Relaxed structures: PtSO4

In PtSO4, every S atom was replaced by Se or Te. Each began in the structure of PtSO4, and the atoms and the lattice relaxed within its symmetry.

PtSO4 (I-4), relaxed in PBEsol (VASP):
{"group": "I-4", "cell": {"a": 5.993, "c": 4.079}, "sites": [["O", "8g", 0.0934, 0.3215, 0.9655], ["Pt", "2a", 0, 0, 0], ["S", "2d", 0, 0.5, 0.75]]}

PtSO4 (I-4), relaxed in SCAN (VASP):
{"group": "I-4", "cell": {"a": 5.985, "c": 4.034}, "sites": [["O", "8g", 0.0936, 0.323, 0.9644], ["Pt", "2a", 0, 0, 0], ["S", "2d", 0, 0.5, 0.75]]}

PtSO4 (I-4), relaxed in TM (VASP):
{"group": "I-4", "cell": {"a": 5.968, "c": 4.013}, "sites": [["O", "8g", 0.1046, 0.3247, 0.9664], ["Pt", "2a", 0, 0, 0], ["S", "2d", 0, 0.5, 0.75]]}

PtSeO4 (I-4), relaxed in PBEsol (VASP) (doubtful: two programs disagree under PBEsol):
{"group": "I-4", "cell": {"a": 6.163, "c": 4.302}, "sites": [["O", "8g", 0.1008, 0.3051, 0.9979], ["Pt", "2a", 0, 0, 0], ["Se", "2d", 0, 0.5, 0.75]]}

PtSeO4 (I-4), relaxed in SCAN (VASP):
{"group": "I-4", "cell": {"a": 6.152, "c": 4.239}, "sites": [["O", "8g", 0.1031, 0.3076, 0.9935], ["Pt", "2a", 0, 0, 0], ["Se", "2d", 0, 0.5, 0.75]]}

PtSeO4 (I-4), relaxed in TM (VASP):
{"group": "I-4", "cell": {"a": 6.13, "c": 4.199}, "sites": [["O", "8g", 0.1133, 0.3092, 0.9951], ["Pt", "2a", 0, 0, 0], ["Se", "2d", 0, 0.5, 0.75]]}

PtTeO4 (I-4), relaxed in PBEsol (VASP):
{"group": "I-4", "cell": {"a": 6.441, "c": 4.352}, "sites": [["O", "8g", 0.098, 0.2871, 0.0224], ["Pt", "2a", 0, 0, 0], ["Te", "2d", 0, 0.5, 0.75]]}

PtTeO4 (I-4), relaxed in SCAN (VASP):
{"group": "I-4", "cell": {"a": 6.43, "c": 4.302}, "sites": [["O", "8g", 0.0981, 0.2898, 0.0203], ["Pt", "2a", 0, 0, 0], ["Te", "2d", 0, 0.5, 0.75]]}

PtTeO4 (I-4), relaxed in TM (VASP):
{"group": "I-4", "cell": {"a": 6.423, "c": 4.179}, "sites": [["O", "8g", 0.1075, 0.2906, 0.0243], ["Pt", "2a", 0, 0, 0], ["Te", "2d", 0, 0.5, 0.75]]}

PtSeO4 (I-4), held on the lattice of PtSO4, relaxed in r2SCAN (VASP):
{"group": "I-4", "cell": {"a": 6.001, "c": 4.068}, "sites": [["O", "8g", 0.119, 0.3107, 0.9962], ["Pt", "2a", 0, 0, 0], ["Se", "2d", 0, 0.5, 0.75]]}

PtSeO4 (I-4), held on the lattice of PtSO4, relaxed in PBEsol (VASP):
{"group": "I-4", "cell": {"a": 5.993, "c": 4.079}, "sites": [["O", "8g", 0.1182, 0.3067, 0.0032], ["Pt", "2a", 0, 0, 0], ["Se", "2d", 0, 0.5, 0.75]]}

PtSeO4 (I-4), held on the lattice of PtSO4, relaxed in SCAN (VASP):
{"group": "I-4", "cell": {"a": 5.984, "c": 4.035}, "sites": [["O", "8g", 0.1181, 0.3089, 0.0001], ["Pt", "2a", 0, 0, 0], ["Se", "2d", 0, 0.5, 0.75]]}

PtSeO4 (I-4), held on the lattice of PtSO4, relaxed in TM (VASP):
{"group": "I-4", "cell": {"a": 5.968, "c": 4.014}, "sites": [["O", "8g", 0.1264, 0.3112, 0.0027], ["Pt", "2a", 0, 0, 0], ["Se", "2d", 0, 0.5, 0.75]]}
